Hexagonal Mg4SnC2Sb from first principles

This crystal was modelled from Sc4SnC2Sb (P-6m2) by replacing Sc by Mg.

Structure relaxed by r2SCAN in our DFT code. Relaxed separately: the hybrid HSE06 (our DFT code), the machine-learned potential PET-OMAD-S and the hybrid HSE12s (our DFT code).

Computing times, on virtual CPUs of a shared AMD EPYC server
Method | k-points | One run
r2SCAN (our DFT code) | 12×12×3 | 60 s on 1 CPU
r2SCAN+SOC (our DFT code) | 12×12×3 | 1.9 min on 1 CPU
HSE12s (our DFT code) | 10×10×3 | 61 s on 6 CPUs
HSE06 (our DFT code) | 10×10×3 | 59 s on 6 CPUs
PET-OMAD-S | n/a | under 1 s on 1 CPU
One run is the wall time to compute the 8-atom cell from scratch, at fixed geometry with those k-points, plus any analysis of its bands, orbitals and charges, which differs between methods.

A machine-learned potential finds that this structure, once disturbed, distorts and gains at least 7 meV per atom. The formation energy's elemental references include diamond-cubic C. HSE06 tends to make a metal's bands too wide and its moments too large, so a GGA is often nearer to measurement. HSE12s tends to make a metal's bands too wide and its moments too large, so a GGA is often nearer to measurement. HSE12s is a refit of the screened hybrid HSE06, with more exact exchange of half the range. The density of states is a broadened average over interpolated bands, and can be 20% or more from the value at the Fermi level itself.

The crystal is hexagonal (P-6m2). Its primitive cell in extended XYZ format, in Å:
8
Lattice="3.2933 0 0 -1.6466 2.852 0 0 0 15.3827" pbc="T T T"
C 1.647 0.951 3.906
C 1.647 0.951 11.476
Mg 0 0 5.082
Mg 0 0 10.301
Mg 0 1.901 2.773
Mg 0 1.901 12.609
Sn 0 0 0
Sb 0 1.901 7.691

At 0 K, r2SCAN finds a vibration that is very soft or unstable. In r2SCAN it is unstable against its elements.

Property | r2SCAN | HSE06 | PET-OMAD-S | HSE12s
Formation energy (eV/atom) | 0.292 | 0.400 | 0.317 | n/a
Volume per atom (Å³) | 18.06 | 18.05 | 17.70 | 18.02
Density of states at E_F (states/eV per atom) | 0.67 | 0.47 | n/a | 0.48
Highest phonon at Γ (cm⁻¹) | 508 | n/a | 501 | n/a

It has no band gap in r2SCAN. It has none in HSE12s or HSE06 either. Local-orbital PBEsol in the program CP2K has no result, as its relaxation didn't settle in 14 steps.